Relaxed structures: MnPt3O8

One point defect at a time was put into a sheet of MnPt3O8: O vacancy (next to 3 Pt); O vacancy (next to 1 Mn and 2 Pt); Pt vacancy. The perfect cell has 36 atoms. Its lattice was held, and the atoms relaxed.

A sheet of MnPt3O8, spin-polarized, relaxed in r2SCAN:
36
Lattice="0 10.5741 0 -9.1575 -5.2871 0 0 0 14.9503" pbc="T T F"
O -6.105 -3.525 6.504
O -7.569 -0.845 6.539
O -4.641 -0.845 6.539
O -1.464 -0.845 6.539
O -6.105 1.691 6.539
O 0 1.691 6.539
O -3.052 1.762 6.504
O -7.693 4.442 6.539
O -4.517 4.442 6.539
O -1.588 4.442 6.539
O -3.052 6.978 6.539
O 0 7.049 6.504
Pt -7.631 -2.644 7.475
Pt -4.579 -2.644 7.475
Mn -6.105 0 7.475
Pt -3.052 0 7.475
Mn 0 0 7.475
Pt -7.631 2.644 7.475
Pt -4.579 2.644 7.475
Pt -1.526 2.644 7.475
Pt -6.105 5.287 7.475
Mn -3.052 5.287 7.475
Pt 0 5.287 7.475
Pt -1.526 7.931 7.475
O -7.693 -4.442 8.412
O -3.052 -1.762 8.446
O -6.105 -1.691 8.412
O -7.569 0.845 8.412
O -4.641 0.845 8.412
O -1.464 0.845 8.412
O -6.105 3.525 8.446
O 0 3.525 8.446
O -3.052 3.596 8.412
O -4.517 6.132 8.412
O -1.588 6.132 8.412
O 0 8.883 8.412

A sheet of MnPt3O8, spin-polarized, relaxed in PBEsol:
36
Lattice="0 10.5741 0 -9.1575 -5.2871 0 0 0 14.9503" pbc="T T F"
O -6.105 -3.525 6.511
O -3.052 1.762 6.511
O 0 7.049 6.511
O -7.57 -0.846 6.551
O -4.64 -0.846 6.551
O -1.465 -0.846 6.551
O -6.105 1.692 6.551
O 0 1.692 6.551
O -7.692 4.441 6.551
O -4.518 4.441 6.551
O -1.587 4.441 6.551
O -3.052 6.979 6.551
Pt -7.631 -2.644 7.475
Pt -4.579 -2.644 7.475
Mn -6.105 0 7.475
Pt -3.052 0 7.475
Mn 0 0 7.475
Pt -7.631 2.644 7.475
Pt -4.579 2.644 7.475
Pt -1.526 2.644 7.475
Pt -6.105 5.287 7.475
Mn -3.052 5.287 7.475
Pt 0 5.287 7.475
Pt -1.526 7.931 7.475
O -7.692 -4.441 8.4
O -3.052 -1.762 8.439
O -6.105 -1.692 8.4
O -7.57 0.846 8.4
O -4.64 0.846 8.4
O -1.465 0.846 8.4
O -6.105 3.525 8.439
O 0 3.525 8.439
O -3.052 3.595 8.4
O -4.518 6.133 8.4
O -1.587 6.133 8.4
O 0 8.882 8.4

A sheet of MnPt3O8, spin-polarized, relaxed in r2SCAN+rVV10:
36
Lattice="0 10.5437 0 -9.1311 -5.2719 0 0 0 14.9503" pbc="T T F"
O -6.087 -3.515 6.499
O -7.546 -0.842 6.534
O -4.628 -0.842 6.534
O -1.459 -0.842 6.534
O -6.087 1.685 6.534
O 0 1.685 6.534
O -3.044 1.757 6.499
O -7.672 4.43 6.534
O -4.503 4.43 6.534
O -1.585 4.43 6.534
O -3.044 6.957 6.534
O 0 7.029 6.499
Pt -7.609 -2.636 7.475
Pt -4.566 -2.636 7.475
Mn -6.087 0 7.475
Pt -3.044 0 7.475
Mn 0 0 7.475
Pt -7.609 2.636 7.475
Pt -4.566 2.636 7.475
Pt -1.522 2.636 7.475
Pt -6.087 5.272 7.475
Mn -3.044 5.272 7.475
Pt 0 5.272 7.475
Pt -1.522 7.908 7.475
O -7.672 -4.43 8.416
O -6.087 -1.685 8.416
O -7.546 0.842 8.416
O -4.628 0.842 8.416
O -1.459 0.842 8.416
O -3.044 3.587 8.416
O -4.503 6.114 8.416
O -1.585 6.114 8.416
O 0 8.859 8.416
O -3.044 -1.757 8.451
O -6.087 3.515 8.451
O 0 3.515 8.451

A neutral O vacancy (next to 3 Pt) in a sheet of MnPt3O8, 36-atom cell, spin-polarized, not the ground state, relaxed in r2SCAN:
35
Lattice="0 10.5741 0 -9.1575 -5.2871 0 0 0 14.9503" pbc="T T F"
O -7.576 -0.849 6.462
O 0 1.698 6.462
O -3.056 1.761 6.536
O -1.582 4.438 6.462
O -6.102 7.048 6.536
O 0 7.053 6.536
O -4.627 -0.842 6.565
O -6.095 1.701 6.565
O -7.689 4.428 6.565
O -4.531 4.445 6.565
O -3.063 6.988 6.565
O -1.468 9.715 6.565
Pt -7.726 -2.589 7.415
Pt -1.432 2.698 7.415
Pt 0 5.178 7.415
Pt -4.596 -2.635 7.502
Mn -6.103 0.001 7.479
Pt -3.037 0.011 7.502
Pt -7.633 2.624 7.502
Pt -4.561 2.652 7.502
Pt -6.121 5.298 7.502
Mn -3.054 5.288 7.479
Pt -1.525 7.911 7.502
Mn 0 10.572 7.479
O -7.734 -4.403 8.391
O -6.159 -1.675 8.391
O -7.582 0.791 8.391
O -4.637 0.848 8.43
O -1.423 0.884 8.391
O -2.999 3.612 8.391
O -4.52 6.135 8.43
O -1.575 6.078 8.391
O 0 8.879 8.43
O -3.052 -1.762 8.461
O -6.105 3.525 8.461

A neutral O vacancy (next to 3 Pt) in a sheet of MnPt3O8, 36-atom cell, spin-polarized, not the ground state, relaxed in PBEsol:
35
Lattice="0 10.5741 0 -9.1575 -5.2871 0 0 0 14.9503" pbc="T T F"
O -7.576 -0.849 6.471
O 0 1.699 6.471
O -3.059 1.758 6.544
O -1.581 4.438 6.471
O -6.098 7.046 6.544
O 0 7.057 6.544
O -4.626 -0.842 6.579
O -6.095 1.702 6.579
O -7.689 4.427 6.579
O -4.531 4.445 6.579
O -3.063 6.989 6.579
O -1.469 9.715 6.579
Pt -7.728 -2.587 7.412
Pt -1.429 2.7 7.412
Pt 0 5.175 7.412
Pt -4.597 -2.636 7.503
Mn -6.104 0 7.481
Pt -3.037 0.012 7.503
Mn 0 -0.001 7.481
Pt -7.633 2.624 7.503
Pt -4.561 2.651 7.503
Pt -6.121 5.299 7.503
Mn -3.053 5.287 7.481
Pt -1.524 7.911 7.503
O -7.734 -4.399 8.377
O -6.162 -1.677 8.377
O -7.586 0.789 8.377
O -4.636 0.848 8.418
O -1.424 0.888 8.377
O -2.995 3.61 8.377
O -4.522 6.135 8.418
O -1.572 6.076 8.377
O 0 8.878 8.418
O -3.052 -1.762 8.454
O -6.105 3.525 8.454

A neutral O vacancy (next to 3 Pt) in a sheet of MnPt3O8, 36-atom cell, spin-polarized, not the ground state, relaxed in r2SCAN+rVV10:
35
Lattice="0 10.5437 0 -9.1311 -5.2719 0 0 0 14.9503" pbc="T T F"
O -7.551 -0.845 6.457
O 0 1.69 6.457
O -3.046 1.756 6.533
O -1.58 4.427 6.457
O -6.086 7.028 6.533
O 0 7.031 6.533
O -4.614 -0.839 6.561
O -6.077 1.695 6.561
O -7.668 4.415 6.561
O -4.517 4.433 6.561
O -3.054 6.967 6.561
O -1.463 9.687 6.561
Pt -7.705 -2.581 7.414
Pt -1.426 2.691 7.414
Pt 0 5.162 7.414
Pt -4.583 -2.628 7.503
Mn -6.086 0.001 7.479
Pt -3.028 0.011 7.503
Pt -7.611 2.617 7.503
Pt -4.548 2.644 7.503
Pt -6.103 5.283 7.503
Mn -3.045 5.273 7.479
Pt -1.52 7.888 7.503
Mn 0 10.542 7.479
O -7.713 -4.39 8.395
O -6.142 -1.669 8.395
O -7.56 0.787 8.395
O -4.625 0.844 8.434
O -1.418 0.882 8.395
O -2.989 3.603 8.395
O -4.506 6.116 8.434
O -1.571 6.059 8.395
O 0 8.855 8.434
O -3.044 -1.757 8.466
O -6.087 3.515 8.466

A neutral O vacancy (next to 1 Mn and 2 Pt) in a sheet of MnPt3O8, 36-atom cell, spin-polarized, not the ground state, relaxed in r2SCAN:
35
Lattice="0 10.5741 0 -9.1575 -5.2871 0 0 0 14.9503" pbc="T T F"
O -6.12 -3.516 6.515
O -4.643 -0.843 6.524
O -6.085 1.688 6.52
O -3.007 1.817 6.504
O -7.697 4.442 6.524
O -4.516 4.454 6.522
O -3.062 6.971 6.522
O -0.025 6.983 6.504
O -1.451 9.713 6.52
O -9.143 -3.568 6.588
O -7.586 -0.872 6.588
Pt -3.037 0.019 7.441
Pt -7.64 2.621 7.441
Pt -7.617 -2.652 7.527
Pt -4.581 -2.631 7.467
Mn -6.103 0.008 7.477
Pt -4.565 2.656 7.457
Pt -1.48 2.744 7.5
Pt -0.064 5.197 7.5
Pt -6.117 5.283 7.467
Mn -3.091 5.309 7.52
Pt -1.53 7.912 7.457
Mn -0.006 10.569 7.477
O -6.08 -1.676 8.433
O -3.05 -1.746 8.415
O -1.474 0.808 8.401
O -7.542 0.873 8.401
O -4.615 0.859 8.39
O -6.118 3.514 8.415
O -9.156 3.568 8.39
O -3.041 3.643 8.396
O -7.693 6.104 8.433
O -4.547 6.15 8.427
O -1.623 6.099 8.396
O -9.136 -1.775 8.523

A neutral O vacancy (next to 1 Mn and 2 Pt) in a sheet of MnPt3O8, 36-atom cell, spin-polarized, not the ground state, relaxed in PBEsol:
35
Lattice="0 10.5741 0 -9.1575 -5.2871 0 0 0 14.9503" pbc="T T F"
O -6.119 -3.517 6.52
O -4.642 -0.842 6.538
O -6.084 1.689 6.531
O -3.005 1.819 6.513
O -7.697 4.441 6.538
O -4.514 4.453 6.531
O -3.061 6.97 6.531
O -0.025 6.98 6.513
O -1.453 9.711 6.531
O -9.148 -3.566 6.606
O -7.591 -0.869 6.606
Pt -3.038 0.019 7.44
Pt -7.64 2.621 7.44
Pt -7.618 -2.651 7.527
Pt -4.58 -2.633 7.465
Mn -6.106 0.01 7.481
Mn -0.009 -0.004 7.481
Pt -4.565 2.657 7.457
Pt -1.481 2.747 7.503
Pt -0.067 5.196 7.503
Pt -6.115 5.283 7.465
Mn -3.087 5.307 7.522
Pt -1.531 7.912 7.457
O -6.08 -1.678 8.419
O -3.05 -1.747 8.406
O -1.474 0.803 8.388
O -7.537 0.875 8.388
O -4.614 0.86 8.378
O -6.117 3.515 8.406
O -3.043 3.644 8.386
O -7.691 6.105 8.419
O -4.541 6.147 8.41
O -1.625 6.1 8.386
O 0.001 8.853 8.378
O -9.136 -1.775 8.518

A neutral O vacancy (next to 1 Mn and 2 Pt) in a sheet of MnPt3O8, 36-atom cell, spin-polarized, not the ground state, relaxed in r2SCAN+rVV10:
35
Lattice="0 10.5437 0 -9.1311 -5.2719 0 0 0 14.9503" pbc="T T F"
O -6.101 -3.507 6.509
O -4.631 -0.84 6.52
O -6.068 1.681 6.515
O -2.999 1.813 6.499
O -7.676 4.43 6.52
O -4.5 4.44 6.517
O -3.052 6.949 6.517
O -0.026 6.962 6.499
O -1.446 9.687 6.515
O -9.117 -3.559 6.584
O -7.564 -0.869 6.584
Pt -3.029 0.02 7.44
Pt -7.619 2.613 7.44
Pt -7.595 -2.644 7.527
Pt -4.567 -2.624 7.467
Mn -6.086 0.007 7.477
Pt -4.553 2.648 7.457
Pt -1.477 2.738 7.5
Pt -0.066 5.181 7.5
Pt -6.098 5.267 7.467
Mn -3.078 5.292 7.519
Pt -1.526 7.89 7.457
Mn -0.006 10.539 7.477
O -6.062 -1.671 8.436
O -3.041 -1.74 8.419
O -1.47 0.808 8.404
O -7.522 0.869 8.404
O -4.605 0.855 8.394
O -6.101 3.504 8.419
O -9.13 3.56 8.394
O -3.034 3.632 8.403
O -7.671 6.085 8.436
O -4.53 6.13 8.43
O -1.618 6.084 8.403
O -9.109 -1.77 8.529

A neutral Pt vacancy in a sheet of MnPt3O8, 36-atom cell, spin-polarized, not the ground state, relaxed in r2SCAN:
35
Lattice="0 10.5741 0 -9.1575 -5.2871 0 0 0 14.9503" pbc="T T F"
O -6.105 -3.375 6.482
O -6.105 1.735 6.511
O -0.007 1.685 6.51
O -9.144 1.779 6.528
O -3.066 1.779 6.528
O -7.946 4.357 6.476
O -4.264 4.357 6.476
O -3.046 6.972 6.51
O -7.541 -0.884 6.567
O -4.669 -0.884 6.567
O -1.515 -0.845 6.561
O -1.537 4.442 6.561
Pt -7.61 -2.719 7.481
Pt -9.135 0 7.475
Mn -6.105 0 7.475
Pt -3.075 0 7.475
Pt -1.526 2.644 7.475
Pt -7.61 2.719 7.47
Pt -4.6 2.719 7.47
Mn -9.095 5.287 7.475
Mn -3.115 5.287 7.475
Pt -4.6 7.855 7.481
Pt -1.526 7.931 7.475
O -9.144 -1.779 8.422
O -6.105 -1.735 8.439
O -1.515 0.845 8.39
O -7.541 0.884 8.383
O -4.669 0.884 8.383
O -3.046 3.602 8.44
O -1.537 6.132 8.39
O -3.066 8.795 8.422
O -0.007 8.889 8.44
O -7.946 -4.357 8.474
O -6.105 3.375 8.468
O -4.264 6.217 8.474

A neutral Pt vacancy in a sheet of MnPt3O8, 36-atom cell, spin-polarized, not the ground state, relaxed in PBEsol:
35
Lattice="0 10.5741 0 -9.1575 -5.2871 0 0 0 14.9503" pbc="T T F"
O -6.105 -3.398 6.518
O -6.105 1.727 6.511
O -0.003 1.692 6.526
O -9.153 1.774 6.524
O -3.057 1.774 6.524
O -7.984 4.363 6.47
O -4.225 4.363 6.47
O -3.049 6.979 6.526
O -7.54 -0.887 6.582
O -4.67 -0.887 6.582
O -1.51 -0.84 6.583
O -1.543 4.447 6.583
Pt -7.615 -2.708 7.494
Pt -9.138 0 7.475
Mn -6.105 0 7.475
Pt -3.072 0 7.475
Pt -1.526 2.644 7.475
Pt -7.615 2.708 7.457
Pt -4.595 2.708 7.457
Mn -9.064 5.287 7.475
Mn -3.146 5.287 7.475
Pt -4.595 7.866 7.494
Pt -1.526 7.931 7.475
O -9.153 -1.774 8.426
O -6.105 -1.727 8.439
O -1.51 0.84 8.368
O -7.54 0.887 8.369
O -4.67 0.887 8.369
O -6.105 3.398 8.432
O -3.049 3.595 8.425
O -1.543 6.127 8.368
O -3.057 8.8 8.426
O -0.003 8.882 8.425
O -7.984 -4.363 8.481
O -4.225 6.211 8.481

A neutral Pt vacancy in a sheet of MnPt3O8, 36-atom cell, spin-polarized, not the ground state, relaxed in r2SCAN+rVV10:
35
Lattice="0 10.5437 0 -9.1311 -5.2719 0 0 0 14.9503" pbc="T T F"
O -6.087 -3.37 6.479
O -6.087 1.728 6.509
O -0.007 1.678 6.507
O -9.117 1.774 6.524
O -3.058 1.774 6.524
O -7.92 4.347 6.473
O -4.255 4.347 6.473
O -3.037 6.95 6.507
O -7.519 -0.882 6.562
O -4.656 -0.882 6.562
O -1.51 -0.842 6.557
O -1.534 4.43 6.557
Pt -7.588 -2.712 7.48
Pt -9.108 0 7.475
Mn -6.087 0 7.475
Pt -3.067 0 7.475
Pt -1.522 2.636 7.475
Pt -7.588 2.712 7.47
Pt -4.587 2.712 7.47
Mn -9.068 5.272 7.475
Mn -3.106 5.272 7.475
Pt -4.587 7.831 7.48
Pt -1.522 7.908 7.475
O -9.117 -1.774 8.426
O -6.087 -1.728 8.442
O -1.51 0.842 8.393
O -7.519 0.882 8.388
O -4.656 0.882 8.388
O -3.037 3.594 8.443
O -1.534 6.113 8.393
O -3.058 8.77 8.426
O -0.007 8.866 8.443
O -7.92 -4.347 8.477
O -6.087 3.37 8.472
O -4.255 6.197 8.477
